Relaxed structures: Pr2O3

Films of Pr2O3 with (0001) faces were cut to different thicknesses. Each has the bulk's composition, and bare surfaces. The in-plane lattice was held at the bulk's, and all atoms relaxed.

Pr2O3 (P-3m1), spin-polarized, relaxed in r2SCAN (VASP):
{"group": "P-3m1", "cell": {"a": 3.851, "c": 5.935}, "sites": [["O", "1a", 0, 0, 0], ["O", "2d", "1/3", "2/3", 0.6522], ["Pr", "2d", "1/3", "2/3", 0.241]]}

The (0001) surface of Pr2O3 (P-3m1), 5.9 Å film, spin-polarized, relaxed in PBEsol (VASP):
5
Lattice="3.7803 0 0 -1.8902 3.2738 0 0 0 17.1371" pbc="T T F"
O 1.89 1.091 6.506
Pr 0 2.183 7.151
O 0 0 8.569
Pr 1.89 1.091 9.986
O 0 2.183 10.631

The (0001) surface of Pr2O3 (P-3m1), 5.9 Å film, spin-polarized, relaxed in r2SCAN (VASP):
5
Lattice="3.8513 0 0 -1.9257 3.3353 0 0 0 17.1371" pbc="T T F"
O 1.926 1.112 6.523
Pr 0 2.224 7.135
O 0 0 8.569
Pr 1.926 1.112 10.002
O 0 2.224 10.614
